Gd2OS2 (P21/c)

The starting structure is Materials Project mp-561849.

VASP relaxed the atoms and the lattice in PBE+U, with PBE PAW potentials (O, S, Gd), a 520 eV cutoff, Gaussian smearing of 0.05 eV, U = 6 eV on Gd f and 3×3×3 k-points along the computed cell's own vectors. The spins are collinear and spin–orbit coupling is left out, so no moment has an orbital part. An atom's moment is the part within a sphere round it, so the atoms' moments needn't add up to the cell's. In a test, a search of spin orders like the one below ended with antiparallel spins for three in four known antiferromagnets, and with parallel ones for seven in eight ferromagnets.

Computing times, on virtual CPUs of a shared Intel Xeon server
Method | k-points | Work | Runs | Total CPU time
PBE+U (VASP) | 3×3×3 | 1 cell of 20 atoms, relaxed | 6 | 17 h
A total includes any relaxation, mostly from another method's geometry, and further runs for band edges, spin states, other properties or references, whose cells and meshes can differ.

The PBE+U formation energy is against the pure elements, each relaxed by the same method. It includes the fitted corrections of Wang et al. (2021) that the Materials Project uses: −0.687 eV for each O and −0.503 eV for each S. In a test on known compounds, such values lay typically 0.05 eV per atom from measured enthalpies, and over 0.18 in one case of ten. It doesn't show whether the crystal is stable against other compounds.

The crystal is monoclinic (P21/c). Its 20-atom cell in POSCAR format:
Gd2OS2
1.0
8.3997 0 0.0088
0 7.0329 0
-1.1092 0 6.8796
O S Gd
4 8 8
Direct
0.6175 0.0874 0.6492
0.3825 0.5874 0.8508
0.6175 0.4126 0.1492
0.3825 0.9126 0.3508
0.6787 0.6381 0.572
0.3213 0.1381 0.928
0.0764 0.7762 0.5298
0.9236 0.2238 0.4702
0.6787 0.8619 0.072
0.0764 0.7238 0.0298
0.9236 0.2762 0.9702
0.3213 0.3619 0.428
0.8624 0.5548 0.2498
0.1376 0.4452 0.7502
0.4222 0.6405 0.1822
0.4222 0.8595 0.6822
0.8624 0.9452 0.7498
0.1376 0.0548 0.2502
0.5778 0.3595 0.8178
0.5778 0.1405 0.3178

Spin moments in μB, in the same order of atoms:
PBE+U: 0.02 −0.02 −0.02 0.02 0.00 0.00 0.01 0.01 0.00 −0.01 −0.01 0.00 6.86 6.86 6.85 −6.85 −6.86 −6.86 6.85 −6.85

Property | Method and value
Net spin moment of the 20-atom cell | PBE+U gives 0.00 μB
Formation energy | PBE+U gives −2.912 eV/atom
Volume | PBE+U gives 20.32 Å³ per atom

In PBE+U the state given has antiparallel spins that cancel, and a gap at the computed k-points. Its spins started with sizes of 7 μB on Gd. The crystal was first relaxed from a start with parallel spins, and two other patterns of signs were then tried at that geometry. The lower lay 2 meV per atom of Gd below the first state, so it was relaxed in its turn and is the one given. The first had parallel spins, with a net moment of 56.00 μB for this cell. So small a difference leaves the true order open. The relaxation kept the symmetry of the atoms and their starting spins. Any distortions of under 0.02 Å were then averaged out.